Relaxed structures: NiCo2Al3

In NiCo2Al3, every Al atom was replaced by Ga, Cd or In. Each began in the structure of NiCo2Al3, and the atoms and the lattice relaxed within its symmetry.

NiCo2Al3 (P4/mmm), relaxed in PBEsol (our DFT code):
{"group": "P4/mmm", "cell": {"a": 2.821, "c": 8.609}, "sites": [["Al", "1d", 0.5, 0.5, 0.5], ["Al", "2h", 0.5, 0.5, 0.1695], ["Co", "2g", 0, 0, 0.3338], ["Ni", "1a", 0, 0, 0]]}

NiCo2Al3 (P4/mmm), relaxed in rVV10 (VASP):
{"group": "P4/mmm", "cell": {"a": 2.849, "c": 8.78}, "sites": [["Al", "1d", 0.5, 0.5, 0.5], ["Al", "2h", 0.5, 0.5, 0.1698], ["Co", "2g", 0, 0, 0.3342], ["Ni", "1a", 0, 0, 0]]}

NiCo2Al3 (P4/mmm), relaxed in HSE12s (our DFT code):
{"group": "P4/mmm", "cell": {"a": 2.78, "c": 8.713}, "sites": [["Al", "1d", 0.5, 0.5, 0.5], ["Al", "2h", 0.5, 0.5, 0.1722], ["Co", "2g", 0, 0, 0.3361], ["Ni", "1a", 0, 0, 0]]}

NiCo2Al3 (P4/mmm), relaxed in AM05 (SIESTA):
{"group": "P4/mmm", "cell": {"a": 2.833, "c": 8.568}, "sites": [["Al", "1d", 0.5, 0.5, 0.5], ["Al", "2h", 0.5, 0.5, 0.1695], ["Co", "2g", 0, 0, 0.3335], ["Ni", "1a", 0, 0, 0]]}

NiCo2In3 (P4/mmm), spin-polarized, relaxed in rVV10 (VASP):
{"group": "P4/mmm", "cell": {"a": 3.173, "c": 9.4}, "sites": [["Co", "2g", 0, 0, 0.3328], ["In", "1d", 0.5, 0.5, 0.5], ["In", "2h", 0.5, 0.5, 0.1683], ["Ni", "1a", 0, 0, 0]]}

NiCo2In3 (P4/mmm), spin-polarized, relaxed in HSE12s (our DFT code) (doubtful):
{"group": "P4/mmm", "cell": {"a": 3.231, "c": 9.61}, "sites": [["Co", "2g", 0, 0, 0.3253], ["In", "1d", 0.5, 0.5, 0.5], ["In", "2h", 0.5, 0.5, 0.1541], ["Ni", "1a", 0, 0, 0]]}

NiCo2In3 (P4/mmm), spin-polarized, relaxed in HSE06 (our DFT code) (doubtful):
{"group": "P4/mmm", "cell": {"a": 3.225, "c": 9.468}, "sites": [["Co", "2g", 0, 0, 0.3265], ["In", "1d", 0.5, 0.5, 0.5], ["In", "2h", 0.5, 0.5, 0.1576], ["Ni", "1a", 0, 0, 0]]}

NiCo2In3 (P4/mmm), spin-polarized, relaxed in AM05 (SIESTA):
{"group": "P4/mmm", "cell": {"a": 3.092, "c": 9.272}, "sites": [["Co", "2g", 0, 0, 0.3336], ["In", "1d", 0.5, 0.5, 0.5], ["In", "2h", 0.5, 0.5, 0.168], ["Ni", "1a", 0, 0, 0]]}

NiCo2Cd3 (P4/mmm), held on the lattice of NiCo2Al3, spin-polarized, relaxed in PBEsol (our DFT code):
{"group": "P4/mmm", "cell": {"a": 2.821, "c": 8.61}, "sites": [["Cd", "1d", 0.5, 0.5, 0.5], ["Cd", "2h", 0.5, 0.5, 0.1663], ["Co", "2g", 0, 0, 0.3332], ["Ni", "1a", 0, 0, 0]]}

NiCo2Cd3 (P4/mmm), held on the lattice of NiCo2Al3, spin-polarized, relaxed in r2SCAN (our DFT code) (doubtful):
{"group": "P4/mmm", "cell": {"a": 2.828, "c": 8.57}, "sites": [["Cd", "1d", 0.5, 0.5, 0.5], ["Cd", "2h", 0.5, 0.5, 0.1652], ["Co", "2g", 0, 0, 0.3338], ["Ni", "1a", 0, 0, 0]]}

NiCo2Cd3 (P4/mmm), held on the lattice of NiCo2Al3, spin-polarized, relaxed in HSE06 (our DFT code) (doubtful):
{"group": "P4/mmm", "cell": {"a": 2.78, "c": 8.812}, "sites": [["Cd", "1d", 0.5, 0.5, 0.5], ["Cd", "2h", 0.5, 0.5, 0.1634], ["Co", "2g", 0, 0, 0.3302], ["Ni", "1a", 0, 0, 0]]}
